Crystal record: SbB2N3 (P63/mcm)

This crystal was built from AlB2N3 (P63/mcm; itself made from BN by substitution) by replacing Al by Sb.

Method
The geometry is from rev-vdW-DF2 (VASP, 520 eV cutoff) under symmetry constraints. Single-point runs followed with G0W0@PBE (VASP) and r2SCAN+rVV10 (VASP).

Computing times, on virtual CPUs of a shared server
Method | k-points | One run
rev-vdW-DF2 (VASP) | 7×7×4 | 2.3 min on 1 CPU
r2SCAN+rVV10 (VASP) | 7×7×4 | 5.1 min on 1 CPU
HSE06 (VASP) | 4×4×2 | 6.9 min on 2 CPUs
G0W0@PBE (VASP) | 3×3×2 | 9.6 min on 16 CPUs
One run is the wall time to compute the 12-atom cell from scratch, at fixed geometry with those k-points, plus any analysis of its bands, orbitals and charges, which differs between methods.

A machine-learned potential finds that this structure, once disturbed, distorts and gains at least 310 meV per atom. The G0W0@PBE gap is rough, as its k-mesh is coarse.

Properties
Property | Method and value
Band gap (eV) | rev-vdW-DF2 gives 0.38, G0W0@PBE gives 0.90, r2SCAN+rVV10 gives 0.79
Formation energy (eV/atom) | rev-vdW-DF2 gives −0.404
Volume per atom (Å³) | rev-vdW-DF2 gives 10.82
Bulk modulus (GPa) | rev-vdW-DF2 gives 148

In rev-vdW-DF2 the gap is indirect; the valence edge is mainly N p and Sb p; the conduction edge is mainly B p. The hybrid HSE06 in the program VASP disagrees on the band gap, giving 1.30 eV. Local-orbital LDA in the program CP2K disagrees on the formation energy, giving −0.542 eV/atom.

Stability
At 0 K, rev-vdW-DF2 finds it unstable, with imaginary vibration at the zone centre (down to 140i cm⁻¹).

Structure
data_SbB2N3
_symmetry_space_group_name_H-M 'P63/mcm'
_symmetry_Int_Tables_number 193
_cell_length_a 4.927
_cell_length_b 4.927
_cell_length_c 6.173
_cell_angle_alpha 90
_cell_angle_beta 90
_cell_angle_gamma 120
loop_
_atom_site_label
_atom_site_fract_x
_atom_site_fract_y
_atom_site_fract_z
B1 0.3333 0.6667 0.25
N1 0 0.5715 0.25
Sb1 0 0 0.25